Crystal record: Sr4Cu4BiSb3 (Imm2)

This crystal was modelled from SrCuBi (P63/mmc) by replacing 75% of the Bi by Sb in an ordered pattern.

r2SCAN: meta-GGA DFT, gave the structure
HSE06: hybrid DFT, relaxed for itself
PBEsol: plane-wave DFT, relaxed for itself

Computing times, on virtual CPUs of a shared AMD EPYC server
Method | k-points | One run
r2SCAN | 7×7×7 | 4 min on 2 CPUs
PBEsol | 7×7×7 | 3.7 min on 1 CPU
r2SCAN+D3(BJ)-ATM | 7×7×7 | 1.8 min on 2 CPUs
HSE06 | 7×7×7 | 2.9 min on 16 CPUs
One run is the wall time to compute the 12-atom cell from scratch, at fixed geometry with those k-points, plus any analysis of its bands, orbitals and charges, which differs between methods.

Spin-orbit coupling is left out of the properties listed below, though the crystal holds Bi and Sb. The density of states is a broadened average over interpolated bands, and can be 20% or more from the value at the Fermi level itself.

Property | Method and value
Band gap (eV) | r2SCAN gives 0.05, HSE06 gives 0.45, PBEsol gives 0.00
Formation energy (eV/atom) | r2SCAN gives −0.786, HSE06 gives −0.814, PBEsol gives −0.664
Volume per atom (Å³) | r2SCAN gives 26.49, HSE06 gives 26.74, PBEsol gives 25.55
Bulk modulus (GPa) | r2SCAN gives 52, PBEsol gives 52
Density of states within 0.4 eV of E_F (states/eV per atom) | PBEsol gives 0.26
Shear modulus (GPa) | r2SCAN gives 36, PBEsol gives 35

At 0 K, PBEsol finds no imaginary vibration at the zone centre.

The crystal is orthorhombic (Imm2). Its primitive cell in fractional coordinates:
a, b, c = 4.538, 7.864, 9.998 Å; α, β, γ = 113.16°, 103.12°, 90°
Cu 0.875 0.2003 0.75
Cu 0.375 0.7166 0.75
Cu 0.1245 0.791 0.249
Cu 0.6255 0.2921 0.251
Sr 0.0005 0.0019 0.001
Sr 0.501 0.4995 0.002
Sr 0.7495 0.7509 0.499
Sr 0.249 0.2474 0.498
Sb 0.6247 0.958 0.2494
Sb 0.1253 0.4586 0.2506
Sb 0.375 0.043 0.75
Bi 0.875 0.5406 0.75